Crystal record: Nb3Cr3Ga2 (Pmm2)

This crystal was modelled from V3Cr3Ga2 (Pmm2; itself made from V3Ga by substitution) by replacing V by Nb.

GPAW relaxed the cell in PBE, with GPAW's PBE PAW data sets, plane waves to 550 eV, Gaussian smearing of 0.1 eV. A copy was also relaxed with the machine-learned potential PET-OMat-S.

Computing times, on virtual CPUs of a shared server
Method | k-points | One run
PBE (GPAW) | 9×9×9 | 5.8 min on 8 CPUs
r2SCAN (VASP) | 9×9×9 | not given
PET-OMat-S | n/a | under 1 s on 1 CPU
One run is the wall time to compute the 8-atom cell from scratch, at fixed geometry with those k-points, plus any analysis of its bands, orbitals and charges, which differs between methods.

The density of states is a broadened average over interpolated bands, and can be 20% or more from the value at the Fermi level itself. The spins were started parallel, and another order may lie lower.

Formation energy (eV/atom): PBE gives −0.021, PET-OMat-S gives 0.008
Spin moment per atom (μB): PBE gives 0.05
Volume per atom (Å³): PBE gives 14.98, PET-OMat-S gives 15.08
Bulk modulus (GPa): PET-OMat-S gives 160
Density of states at E_F (states/eV per atom): PBE gives 0.89

It has no band gap in PBE, and the states at the Fermi level are mainly Cr d and Nb d.

At 0 K, PET-OMat-S finds no imaginary vibration in a supercell of 64 atoms.

The crystal is orthorhombic (Pmm2). Its primitive cell in fractional coordinates:
a, b, c = 5.034, 4.903, 4.857 Å; α, β, γ = 90°, 90°, 90°
Nb 0.2527 0 0.4983
Nb 0.7473 0 0.4983
Nb 0 0.5 0.7581
Cr 0.5 0.2224 0.9963
Cr 0.5 0.7776 0.9963
Cr 0 0.5 0.2582
Ga 0.5 0.5 0.4902
Ga 0 0 0.0042